Computed properties of NaAsF4 (Cmmm)

NaAsF4 was modelled from AgSbF4 (Cmmm; itself made from MgF2 by substitution) by replacing Sb by As, then replacing Ag by Na.

We optimised the atoms and lattice with plane-wave PBEsol in GPAW, keeping the symmetry. For comparison we relaxed it with the machine-learned potential PET-MAD-S 1.6.

Computing times, on virtual CPUs of a shared server
Method | k-points | One run
PBEsol (GPAW) | 7×7×12 | 4.1 min on 2 CPUs
PET-MAD-S 1.6 | n/a | under 1 s on 1 CPU
One run is the wall time to compute the 6-atom cell from scratch, at fixed geometry with those k-points, plus any analysis of its bands, orbitals and charges, which differs between methods.

A machine-learned potential finds that this structure, once disturbed, distorts and gains at least 114 meV per atom.

The crystal is orthorhombic (Cmmm). Its primitive cell in extended XYZ format, in Å:
6
Lattice="3.4948 -3.6872 0 3.4948 3.6872 0 0 0 3.3435" pbc="T T T"
F 3.495 1.332 0
F 5.461 0 1.672
F 3.495 -1.332 0
F 1.529 0 1.672
Na 0 0 0
As 3.495 0 1.672

Na has 6 F at 2.27 to 2.35 Å; As has 6 F at 1.97 to 2.14 Å.

Band gap (eV): PBEsol gives 2.32
Formation energy (eV/atom): PBEsol gives −2.217, PET-MAD-S 1.6 gives −2.352
Volume per atom (Å³): PBEsol gives 14.36, PET-MAD-S 1.6 gives 14.07
Bulk modulus (GPa): PET-MAD-S 1.6 gives 49
Harmonic-mean electron mass (m_e): PBEsol gives 1.091

In PBEsol the gap is indirect; the valence edge is mainly F p and As s; the conduction edge is mainly As p.

At 0 K, PET-MAD-S 1.6 finds it unstable, with imaginary vibration at the zone centre (down to 316i cm⁻¹).